Relaxed structures: Sc6Al2O

In Sc6Al2O, every Sc atom was replaced by Fe or In. Each began in the structure of Sc6Al2O, and the atoms and the lattice relaxed within its symmetry.

Sc6Al2O (Fm-3m), relaxed in PBEsol (VASP):
{"group": "Fm-3m", "cell": {"a": 8.753}, "sites": [["Al", "8c", 0.25, 0.25, 0.25], ["O", "4a", 0, 0, 0], ["Sc", "24e", 0, 0, 0.2478]]}

Sc6Al2O (Fm-3m), relaxed in LDA (Quantum ESPRESSO):
{"group": "Fm-3m", "cell": {"a": 8.643}, "sites": [["Al", "8c", 0.25, 0.25, 0.25], ["O", "4a", 0, 0, 0], ["Sc", "24e", 0, 0, 0.2479]]}

Sc6Al2O (Fm-3m), relaxed in vdW-DF2 (VASP):
{"group": "Fm-3m", "cell": {"a": 8.926}, "sites": [["Al", "8c", 0.25, 0.25, 0.25], ["O", "4a", 0, 0, 0], ["Sc", "24e", 0, 0, 0.2498]]}

Fe6Al2O (Fm-3m), spin-polarized, relaxed in r2SCAN (VASP) (doubtful):
{"group": "Fm-3m", "cell": {"a": 7.578}, "sites": [["Al", "8c", 0.25, 0.25, 0.25], ["Fe", "24e", 0, 0, 0.2667], ["O", "4a", 0, 0, 0]]}

In6Al2O (Fm-3m), unstable to distortion according to a learned potential, relaxed in LDA (Quantum ESPRESSO):
{"group": "Fm-3m", "cell": {"a": 9.173}, "sites": [["Al", "8c", 0.25, 0.25, 0.25], ["In", "24e", 0, 0, 0.2527], ["O", "4a", 0, 0, 0]]}

In6Al2O (Fm-3m), unstable to distortion according to a learned potential, relaxed in vdW-DF2 (VASP):
{"group": "Fm-3m", "cell": {"a": 10.127}, "sites": [["Al", "8c", 0.25, 0.25, 0.25], ["In", "24e", 0, 0, 0.2465], ["O", "4a", 0, 0, 0]]}

In6Al2O (Fm-3m), held on the lattice of Sc6Al2O, relaxed in PBEsol (VASP):
{"group": "Fm-3m", "cell": {"a": 8.753}, "sites": [["Al", "8c", 0.25, 0.25, 0.25], ["In", "24e", 0, 0, 0.2563], ["O", "4a", 0, 0, 0]]}
